Relaxed structures: HfS2Cl2

Sheets with different numbers of (001) layers were taken from layered HfS2Cl2, stacked as in the bulk. Indices refer to the conventional cell of the ordered crystal (C2/m). Each sheet stands free in vacuum, and its atoms and in-plane lattice relaxed.

HfS2Cl2 (C2/m), relaxed in rev-vdW-DF2 (Quantum ESPRESSO):
{"group": "C2/m", "cell": {"a": 6.329, "b": 11.81, "c": 6.6, "beta": 111.38}, "sites": [["Cl", "8j", 0.226, 0.2126, 0.7593], ["Hf", "4g", 0, 0.1432, 0], ["S", "4i", 0.1439, 0, 0.3252], ["S", "4i", 0.1675, 0.5, 0.8779]]}

A sheet of HfS2Cl2 (C2/m), 1 layer, relaxed in HSE06+D3 (VASP):
10
Lattice="6.3646 0 0 -3.1823 5.8662 0 0 0 16.9883" pbc="T T F"
S 0.136 0 6.524
Cl 4.377 2.511 7.014
Cl 1.195 3.355 7.014
S 1.779 0 7.745
Hf 0 1.682 8.494
Hf 3.182 4.184 8.494
S 4.586 0 9.243
Cl 1.988 2.511 9.974
Cl -1.195 3.355 9.974
S 6.229 0 10.465

A sheet of HfS2Cl2 (C2/m), 1 layer, relaxed in rev-vdW-DF2 (Quantum ESPRESSO):
10
Lattice="6.3548 0 0 -3.1774 5.8929 0 0 0 16.9883" pbc="T T F"
S 0.13 0 6.501
Cl 4.348 2.506 7.006
Cl 1.171 3.386 7.006
S 1.809 0 7.75
Hf 0 1.69 8.494
Hf 3.177 4.203 8.494
S 4.546 0 9.238
Cl 2.007 2.506 9.983
Cl -1.171 3.386 9.983
S 6.225 0 10.487

A sheet of HfS2Cl2 (C2/m), 1 layer, relaxed in r2SCAN+D3(BJ) (VASP):
10
Lattice="6.3381 0 0 -3.1691 5.8715 0 0 0 16.9883" pbc="T T F"
S 0.13 0 6.515
Cl 4.336 2.503 7.015
Cl 1.167 3.369 7.015
S 1.788 0 7.737
Hf 0 1.683 8.494
Hf 3.169 4.188 8.494
S 4.551 0 9.251
Cl 2.002 2.503 9.973
Cl -1.167 3.369 9.973
S 6.208 0 10.473

A sheet of HfS2Cl2 (C2/m), 2 layers, relaxed in HSE06+D3 (VASP):
20
Lattice="6.357 0 0 -3.1785 5.8662 0 0 0 23.0903" pbc="T T F"
S 0.129 0 6.376
Cl 4.362 2.509 6.864
Cl 1.183 3.357 6.864
S 1.771 0 7.598
Hf -0.008 1.682 8.345
Hf 3.17 4.184 8.345
S 4.57 0 9.098
Cl 1.98 2.512 9.818
Cl -1.198 3.354 9.818
S 6.214 0 10.316
S 2.565 0 12.775
Cl 0.442 2.512 13.272
Cl 3.621 3.354 13.272
S 4.21 0 13.992
Hf 2.43 1.682 14.745
Hf -0.748 4.184 14.745
S 0.651 0 15.492
Cl 4.417 2.509 16.226
Cl 1.239 3.357 16.226
S 2.294 0 16.715

A sheet of HfS2Cl2 (C2/m), 2 layers, relaxed in rev-vdW-DF2 (Quantum ESPRESSO):
20
Lattice="6.3422 0 0 -3.1711 5.8986 0 0 0 23.0903" pbc="T T F"
S 0.137 0 6.473
Cl 4.341 2.506 6.976
Cl 1.17 3.393 6.976
S 1.815 0 7.724
Hf 0.005 1.69 8.465
Hf 3.176 4.208 8.465
S 4.537 0 9.219
Cl 2.015 2.511 9.945
Cl -1.157 3.388 9.945
S 6.221 0 10.465
S 2.538 0 12.625
Cl 0.402 2.511 13.146
Cl 3.573 3.388 13.146
S 4.222 0 13.871
Hf 2.411 1.69 14.626
Hf -0.76 4.208 14.626
S 0.602 0 15.366
Cl 4.418 2.506 16.114
Cl 1.246 3.393 16.114
S 2.28 0 16.617

A sheet of HfS2Cl2 (C2/m), 2 layers, relaxed in r2SCAN+D3(BJ) (VASP):
20
Lattice="6.3254 0 0 -3.1627 5.8749 0 0 0 23.0903" pbc="T T F"
S 0.135 0 6.482
Cl 4.329 2.502 6.98
Cl 1.166 3.373 6.98
S 1.792 0 7.706
Hf 0.004 1.683 8.46
Hf 3.167 4.191 8.46
S 4.542 0 9.223
Cl 2.008 2.506 9.93
Cl -1.155 3.369 9.93
S 6.202 0 10.442
S 2.534 0 12.648
Cl 0.402 2.506 13.16
Cl 3.565 3.369 13.16
S 4.194 0 13.867
Hf 2.406 1.683 14.631
Hf -0.757 4.191 14.631
S 0.618 0 15.384
Cl 4.407 2.502 16.11
Cl 1.244 3.373 16.11
S 2.275 0 16.608
